Relaxed structures: Mo4SSe4Te3

Biaxial strain was applied to Mo4SSe4Te3 in the (0001) plane. Positive strain is tensile. The atoms and the rest of the lattice relaxed, so that the only stress is the imposed one.

Mo4SSe4Te3 (P3m1), relaxed in r2SCAN+rVV10:
{"group": "P3m1", "cell": {"a": 3.374, "c": 26.853}, "sites": [["Mo", "1a", 0, 0, 0.3826], ["Mo", "1a", 0, 0, 0.8635], ["Mo", "1c", "2/3", "1/3", 0.1362], ["Mo", "1c", "2/3", "1/3", 0.623], ["S", "1a", 0, 0, 0.1907], ["Se", "1a", 0, 0, 0.5621], ["Se", "1a", 0, 0, 0.6838], ["Se", "1c", "2/3", "1/3", 0.4429], ["Se", "1c", "2/3", "1/3", 0.803], ["Te", "1a", 0, 0, 0.0662], ["Te", "1c", "2/3", "1/3", 0.3129], ["Te", "1c", "2/3", "1/3", 0.9331]]}

Mo4SSe4Te3 (P3m1), +1% biaxial strain in the (0001) plane, relaxed in PBE+D3(BJ):
{"group": "P3m1", "cell": {"a": 3.375, "c": 25.913}, "sites": [["Mo", "1a", 0, 0, 0.3821], ["Mo", "1a", 0, 0, 0.8647], ["Mo", "1c", "2/3", "1/3", 0.1359], ["Mo", "1c", "2/3", "1/3", 0.623], ["S", "1a", 0, 0, 0.1923], ["Se", "1a", 0, 0, 0.5597], ["Se", "1a", 0, 0, 0.6863], ["Se", "1c", "2/3", "1/3", 0.4446], ["Se", "1c", "2/3", "1/3", 0.8019], ["Te", "1a", 0, 0, 0.063], ["Te", "1c", "2/3", "1/3", 0.3095], ["Te", "1c", "2/3", "1/3", 0.9371]]}

Mo4SSe4Te3 (P3m1), +1% biaxial strain in the (0001) plane, relaxed in r2SCAN+rVV10:
{"group": "P3m1", "cell": {"a": 3.408, "c": 26.713}, "sites": [["Mo", "1a", 0, 0, 0.3828], ["Mo", "1a", 0, 0, 0.8634], ["Mo", "1c", "2/3", "1/3", 0.1364], ["Mo", "1c", "2/3", "1/3", 0.6228], ["S", "1a", 0, 0, 0.1907], ["Se", "1a", 0, 0, 0.5619], ["Se", "1a", 0, 0, 0.6835], ["Se", "1c", "2/3", "1/3", 0.4429], ["Se", "1c", "2/3", "1/3", 0.8031], ["Te", "1a", 0, 0, 0.0665], ["Te", "1c", "2/3", "1/3", 0.3132], ["Te", "1c", "2/3", "1/3", 0.9329]]}

Mo4SSe4Te3 (P3m1), +2% biaxial strain in the (0001) plane, relaxed in PBE+D3(BJ):
{"group": "P3m1", "cell": {"a": 3.408, "c": 25.794}, "sites": [["Mo", "1a", 0, 0, 0.3823], ["Mo", "1a", 0, 0, 0.8647], ["Mo", "1c", "2/3", "1/3", 0.136], ["Mo", "1c", "2/3", "1/3", 0.6228], ["S", "1a", 0, 0, 0.1921], ["Se", "1a", 0, 0, 0.5596], ["Se", "1a", 0, 0, 0.6859], ["Se", "1c", "2/3", "1/3", 0.4446], ["Se", "1c", "2/3", "1/3", 0.802], ["Te", "1a", 0, 0, 0.0633], ["Te", "1c", "2/3", "1/3", 0.3098], ["Te", "1c", "2/3", "1/3", 0.9369]]}

Mo4SSe4Te3 (P3m1), +2% biaxial strain in the (0001) plane, relaxed in r2SCAN+rVV10:
{"group": "P3m1", "cell": {"a": 3.442, "c": 26.571}, "sites": [["Mo", "1a", 0, 0, 0.383], ["Mo", "1a", 0, 0, 0.8634], ["Mo", "1c", "2/3", "1/3", 0.1365], ["Mo", "1c", "2/3", "1/3", 0.6225], ["S", "1a", 0, 0, 0.1907], ["Se", "1a", 0, 0, 0.5617], ["Se", "1a", 0, 0, 0.6832], ["Se", "1c", "2/3", "1/3", 0.4429], ["Se", "1c", "2/3", "1/3", 0.8032], ["Te", "1a", 0, 0, 0.0668], ["Te", "1c", "2/3", "1/3", 0.3134], ["Te", "1c", "2/3", "1/3", 0.9327]]}

Mo4SSe4Te3 (P3m1), +3% biaxial strain in the (0001) plane, relaxed in PBE+D3(BJ):
{"group": "P3m1", "cell": {"a": 3.442, "c": 25.696}, "sites": [["Mo", "1a", 0, 0, 0.3823], ["Mo", "1a", 0, 0, 0.8647], ["Mo", "1c", "2/3", "1/3", 0.136], ["Mo", "1c", "2/3", "1/3", 0.6228], ["S", "1a", 0, 0, 0.1918], ["Se", "1a", 0, 0, 0.5598], ["Se", "1a", 0, 0, 0.6858], ["Se", "1c", "2/3", "1/3", 0.4444], ["Se", "1c", "2/3", "1/3", 0.8023], ["Te", "1a", 0, 0, 0.0635], ["Te", "1c", "2/3", "1/3", 0.31], ["Te", "1c", "2/3", "1/3", 0.9367]]}

Mo4SSe4Te3 (P3m1), +3% biaxial strain in the (0001) plane, relaxed in r2SCAN+rVV10:
{"group": "P3m1", "cell": {"a": 3.475, "c": 26.452}, "sites": [["Mo", "1a", 0, 0, 0.3829], ["Mo", "1a", 0, 0, 0.8634], ["Mo", "1c", "2/3", "1/3", 0.1365], ["Mo", "1c", "2/3", "1/3", 0.6225], ["S", "1a", 0, 0, 0.1905], ["Se", "1a", 0, 0, 0.5619], ["Se", "1a", 0, 0, 0.6831], ["Se", "1c", "2/3", "1/3", 0.4428], ["Se", "1c", "2/3", "1/3", 0.8034], ["Te", "1a", 0, 0, 0.0669], ["Te", "1c", "2/3", "1/3", 0.3136], ["Te", "1c", "2/3", "1/3", 0.9326]]}

Mo4SSe4Te3 (P3m1), +3% biaxial strain in the (0001) plane, other dimensions held, relaxed in PBE+D3(BJ):
{"group": "P3m1", "cell": {"a": 3.442, "c": 26.024}, "sites": [["Mo", "1a", 0, 0, 0.3821], ["Mo", "1a", 0, 0, 0.8649], ["Mo", "1c", "2/3", "1/3", 0.1359], ["Mo", "1c", "2/3", "1/3", 0.6227], ["S", "1a", 0, 0, 0.1912], ["Se", "1a", 0, 0, 0.5604], ["Se", "1a", 0, 0, 0.685], ["Se", "1c", "2/3", "1/3", 0.4436], ["Se", "1c", "2/3", "1/3", 0.8031], ["Te", "1a", 0, 0, 0.0643], ["Te", "1c", "2/3", "1/3", 0.3107], ["Te", "1c", "2/3", "1/3", 0.9361]]}

Mo4SSe4Te3 (P3m1), +3% biaxial strain in the (0001) plane, other dimensions held, relaxed in r2SCAN+rVV10:
{"group": "P3m1", "cell": {"a": 3.475, "c": 26.849}, "sites": [["Mo", "1a", 0, 0, 0.383], ["Mo", "1a", 0, 0, 0.8633], ["Mo", "1c", "2/3", "1/3", 0.1367], ["Mo", "1c", "2/3", "1/3", 0.6224], ["S", "1a", 0, 0, 0.1899], ["Se", "1a", 0, 0, 0.5625], ["Se", "1a", 0, 0, 0.6821], ["Se", "1c", "2/3", "1/3", 0.442], ["Se", "1c", "2/3", "1/3", 0.8041], ["Te", "1a", 0, 0, 0.068], ["Te", "1c", "2/3", "1/3", 0.3146], ["Te", "1c", "2/3", "1/3", 0.9315]]}
